Crystal record: In4AlSb5 (I-4m2)

In4AlSb5 was modelled from In4AlP5 (I-4m2; itself made from InP by substitution) by replacing P by Sb.

VASP relaxed the cell in r2SCAN, with PBE PAW potentials (Al, In_d, Sb), a 450 eV cutoff, Gaussian smearing of 0.02 eV. That geometry also served for the hybrid HSE06 (VASP).

Computing times, on virtual CPUs of a shared AMD EPYC server
Method | k-points | One run
r2SCAN (VASP) | 5×5×5 | 4.7 min on 1 CPU
revTPSS (VASP) | 5×5×5 | 7.6 min on 6 CPUs
HSE06 (VASP) | 3×3×3 | 4.2 min on 8 CPUs
B3PW91 (VASP) | 3×3×3 | 3.5 min on 8 CPUs
One run is the wall time to compute the 10-atom cell from scratch, at fixed geometry with those k-points, plus any analysis of its bands, orbitals and charges, which differs between methods.

Spin-orbit coupling is left out of the properties listed below, though the crystal holds Sb. The thermal expansion is from quasi-harmonic theory to first order, for the perfect crystal. Against 74 measured crystals, r2SCAN's mean coefficient was typically 10% off, and one time in ten 30% or more. PBEsol's was no worse, at 9% and 21%. The phonons were computed in supercells, with k-meshes of their own. The learned potential's expansion is only a rough guide: typically 10% off PBEsol's, and at times a third or more.

data_In4AlSb5
_symmetry_space_group_name_H-M 'I-4m2'
_symmetry_Int_Tables_number 119
_cell_length_a 4.591
_cell_length_b 4.591
_cell_length_c 32.272
_cell_angle_alpha 90
_cell_angle_beta 90
_cell_angle_gamma 90
loop_
_atom_site_label
_atom_site_fract_x
_atom_site_fract_y
_atom_site_fract_z
Al1 0 0 0
Sb1 0.5 0 0.0449
Sb2 0 0.5 0.1476
Sb3 0.5 0 0.25
In1 0 0 0.1988
In2 0 0 0.4035

At 0 K, r2SCAN finds no imaginary vibration at the zone centre.

Band gap (eV): r2SCAN gives 0.36, HSE06 gives 0.61
Formation energy (eV/atom): r2SCAN gives −0.235
Volume per atom (Å³): r2SCAN gives 34.01
Mean linear thermal expansion coefficient at 300 K (10⁻⁶/K): r2SCAN gives 4.80

In r2SCAN the valence edge is mainly Sb p; the conduction edge is mainly In s and Sb s. The machine-learned potential PET-OMAD-S disagrees on the mean linear thermal expansion coefficient at 300 K, giving 1.27 × 10⁻⁶/K. GAM in the program VASP disagrees on the formation energy, giving 0.042 eV/atom.